Relaxed structures: TaMo3N4

Hydrostatic pressure was applied to TaMo3N4. The atoms and the lattice relaxed at each pressure.

TaMo3N4 (R-3m), unstable to distortion according to a learned potential, relaxed in PBE (VASP):
{"group": "R-3m", "cell": {"a": 3.09, "c": 30.133}, "sites": [["Mo", "3a", 0, 0, 0], ["Mo", "6c", 0, 0, 0.2485], ["N", "6c", 0, 0, 0.1262], ["N", "6c", 0, 0, 0.3753], ["Ta", "3b", 0, 0, 0.5]]}

TaMo3N4 (R-3m), unstable to distortion according to a learned potential, relaxed in r2SCAN (VASP):
{"group": "R-3m", "cell": {"a": 3.079, "c": 30.154}, "sites": [["Mo", "3a", 0, 0, 0], ["Mo", "6c", 0, 0, 0.248], ["N", "6c", 0, 0, 0.1268], ["N", "6c", 0, 0, 0.3754], ["Ta", "3b", 0, 0, 0.5]]}

TaMo3N4 (R-3m), at 3 GPa, relaxed in PBE (VASP):
{"group": "R-3m", "cell": {"a": 3.082, "c": 30.0}, "sites": [["Mo", "3a", 0, 0, 0], ["Mo", "6c", 0, 0, 0.2487], ["N", "6c", 0, 0, 0.1261], ["N", "6c", 0, 0, 0.3752], ["Ta", "3b", 0, 0, 0.5]]}

TaMo3N4 (R-3m), at 3 GPa, relaxed in r2SCAN (VASP):
{"group": "R-3m", "cell": {"a": 3.072, "c": 30.038}, "sites": [["Mo", "3a", 0, 0, 0], ["Mo", "6c", 0, 0, 0.2481], ["N", "6c", 0, 0, 0.1267], ["N", "6c", 0, 0, 0.3753], ["Ta", "3b", 0, 0, 0.5]]}

TaMo3N4 (R-3m), at 6 GPa, relaxed in PBE (VASP):
{"group": "R-3m", "cell": {"a": 3.075, "c": 29.886}, "sites": [["Mo", "3a", 0, 0, 0], ["Mo", "6c", 0, 0, 0.2487], ["N", "6c", 0, 0, 0.126], ["N", "6c", 0, 0, 0.3751], ["Ta", "3b", 0, 0, 0.5]]}

TaMo3N4 (R-3m), at 6 GPa, relaxed in r2SCAN (VASP):
{"group": "R-3m", "cell": {"a": 3.064, "c": 29.93}, "sites": [["Mo", "3a", 0, 0, 0], ["Mo", "6c", 0, 0, 0.2482], ["N", "6c", 0, 0, 0.1266], ["N", "6c", 0, 0, 0.3753], ["Ta", "3b", 0, 0, 0.5]]}

TaMo3N4 (R-3m), at 12 GPa, relaxed in PBE (VASP):
{"group": "R-3m", "cell": {"a": 3.061, "c": 29.664}, "sites": [["Mo", "3a", 0, 0, 0], ["Mo", "6c", 0, 0, 0.249], ["N", "6c", 0, 0, 0.1258], ["N", "6c", 0, 0, 0.3751], ["Ta", "3b", 0, 0, 0.5]]}

TaMo3N4 (R-3m), at 12 GPa, relaxed in r2SCAN (VASP):
{"group": "R-3m", "cell": {"a": 3.051, "c": 29.721}, "sites": [["Mo", "3a", 0, 0, 0], ["Mo", "6c", 0, 0, 0.2484], ["N", "6c", 0, 0, 0.1264], ["N", "6c", 0, 0, 0.3752], ["Ta", "3b", 0, 0, 0.5]]}
